Relaxed structures: Zr4NiGa

In Zr4NiGa, a fraction x of the Ni atoms was replaced by Cu. Every composition used one cell of 12 atoms with 2 of these sites, and the atoms and the lattice relaxed.

Zr4NiGa (P4/mcc), relaxed in LDA (VASP):
{"group": "P4/mcc", "cell": {"a": 6.519, "c": 5.154}, "sites": [["Ga", "2c", 0.5, 0.5, 0.25], ["Ni", "2a", 0, 0, 0.25], ["Zr", "8m", 0.1508, 0.3336, 0]]}

Zr4NiGa (P4/mcc), relaxed in r2SCAN+rVV10 (our DFT code):
{"group": "P4/mcc", "cell": {"a": 6.605, "c": 5.29}, "sites": [["Ga", "2c", 0.5, 0.5, 0.25], ["Ni", "2a", 0, 0, 0.25], ["Zr", "8m", 0.1517, 0.3331, 0]]}

Zr4NiGa (P4/mcc), relaxed in MS-B86bl (VASP):
{"group": "P4/mcc", "cell": {"a": 6.628, "c": 5.29}, "sites": [["Ga", "2c", 0.5, 0.5, 0.25], ["Ni", "2a", 0, 0, 0.25], ["Zr", "8m", 0.1513, 0.3326, 0]]}

Zr4NiGa (P4/mcc), relaxed in HSE12s (our DFT code):
{"group": "P4/mcc", "cell": {"a": 6.61, "c": 5.337}, "sites": [["Ga", "2c", 0.5, 0.5, 0.25], ["Ni", "2a", 0, 0, 0.25], ["Zr", "8m", 0.1528, 0.3336, 0]]}

Zr4NiGa (P4/mcc), relaxed in HSE06 (our DFT code):
{"group": "P4/mcc", "cell": {"a": 6.607, "c": 5.33}, "sites": [["Ga", "2c", 0.5, 0.5, 0.25], ["Ni", "2a", 0, 0, 0.25], ["Zr", "8m", 0.1524, 0.3333, 0]]}

Zr8CuNiGa2 (P422), relaxed in PBEsol (our DFT code):
{"group": "P422", "cell": {"a": 6.612, "c": 5.191}, "sites": [["Cu", "1a", 0, 0, 0], ["Ga", "1c", 0.5, 0.5, 0], ["Ga", "1d", 0.5, 0.5, 0.5], ["Ni", "1b", 0, 0, 0.5], ["Zr", "8p", 0.1514, 0.3375, 0.7491]]}

Zr8CuNiGa2 (P422), relaxed in LDA (VASP):
{"group": "P422", "cell": {"a": 6.563, "c": 5.126}, "sites": [["Cu", "1a", 0, 0, 0], ["Ga", "1c", 0.5, 0.5, 0], ["Ga", "1d", 0.5, 0.5, 0.5], ["Ni", "1b", 0, 0, 0.5], ["Zr", "8p", 0.1511, 0.3376, 0.7491]]}

Zr8CuNiGa2 (P422), relaxed in r2SCAN+rVV10 (our DFT code):
{"group": "P422", "cell": {"a": 6.646, "c": 5.267}, "sites": [["Cu", "1a", 0, 0, 0], ["Ga", "1c", 0.5, 0.5, 0], ["Ga", "1d", 0.5, 0.5, 0.5], ["Ni", "1b", 0, 0, 0.5], ["Zr", "8p", 0.1522, 0.3374, 0.7489]]}

Zr8CuNiGa2 (P422), relaxed in MS-B86bl (VASP):
{"group": "P422", "cell": {"a": 6.666, "c": 5.267}, "sites": [["Cu", "1a", 0, 0, 0], ["Ga", "1c", 0.5, 0.5, 0], ["Ga", "1d", 0.5, 0.5, 0.5], ["Ni", "1b", 0, 0, 0.5], ["Zr", "8p", 0.1519, 0.3369, 0.7488]]}

Zr8CuNiGa2 (P422), relaxed in HSE12s (our DFT code):
{"group": "P422", "cell": {"a": 6.674, "c": 5.301}, "sites": [["Cu", "1a", 0, 0, 0], ["Ga", "1c", 0.5, 0.5, 0], ["Ga", "1d", 0.5, 0.5, 0.5], ["Ni", "1b", 0, 0, 0.5], ["Zr", "8p", 0.1532, 0.3398, 0.7489]]}

Zr8CuNiGa2 (P422), relaxed in HSE06 (our DFT code):
{"group": "P422", "cell": {"a": 6.663, "c": 5.297}, "sites": [["Cu", "1a", 0, 0, 0], ["Ga", "1c", 0.5, 0.5, 0], ["Ga", "1d", 0.5, 0.5, 0.5], ["Ni", "1b", 0, 0, 0.5], ["Zr", "8p", 0.1528, 0.3391, 0.7496]]}

Zr4CuGa (P4/mcc), relaxed in PBEsol (our DFT code):
{"group": "P4/mcc", "cell": {"a": 6.699, "c": 5.094}, "sites": [["Cu", "2a", 0, 0, 0.25], ["Ga", "2c", 0.5, 0.5, 0.25], ["Zr", "8m", 0.1516, 0.3425, 0]]}

Zr4CuGa (P4/mcc), relaxed in r2SCAN+rVV10 (our DFT code):
{"group": "P4/mcc", "cell": {"a": 6.705, "c": 5.22}, "sites": [["Cu", "2a", 0, 0, 0.25], ["Ga", "2c", 0.5, 0.5, 0.25], ["Zr", "8m", 0.1523, 0.3425, 0]]}
